Orthorhombic Ta2CoAgCu4 from first principles

Ta2CoAgCu4 was modelled from TaNiCu2 (Pmmn) by replacing Ni by Co, then making a 1 + 1 superlattice of Co and Ag (010) planes (on the ordered crystal's own axes).

We optimised the atoms and lattice with plane-wave r2SCAN in VASP, keeping the symmetry. For comparison we relaxed it with PBEsol (GPAW) and the machine-learned potential SevenNet-0.

Computing times, on virtual CPUs of a shared Intel Xeon server
Method | k-points | One run
r2SCAN (VASP) | 9×8×8 | not given
r2SCAN (GPAW) | 9×8×8 | 5.3 min on 8 CPUs
PBEsol (GPAW) | 9×8×8 | 2.4 min on 8 CPUs
v2-sregTM (VASP) | 9×8×8 | not given
SevenNet-0 | n/a | under 1 s on 1 CPU
One run is the wall time to compute the 8-atom cell from scratch, at fixed geometry with those k-points, plus any analysis of its bands, orbitals and charges, which differs between methods.

The properties listed below are for a state with no moment on Co. The density of states is a broadened average over interpolated bands, and can be 20% or more from the value at the Fermi level itself.

Orthorhombic, Pmm2 (No. 25), with a = 4.324 Å, b = 5.489 Å, c = 4.558 Å
Ag 1c (1/2, 0, 0.190)
Co 1b (0, 1/2, 0.840)
Cu 2h (1/2, 0.260, 0.658), 2g (0, 0.265, 0.345)
Ta 1d (1/2, 1/2, 0.135), 1a (0, 0, 0.828)

Method | Formation energy (eV/atom) | Volume per atom (Å³) | Density of states within 0.4 eV of E_F (states/eV per atom)
r2SCAN | 0.192 | 13.52 | 0.55
PBEsol | 0.117 | 13.36 | 0.58
SevenNet-0 | 0.129 | 13.72 | n/a

It has no band gap in r2SCAN.

At 0 K, SevenNet-0 finds almost no stiffness against one strain. In r2SCAN it is unstable against its elements.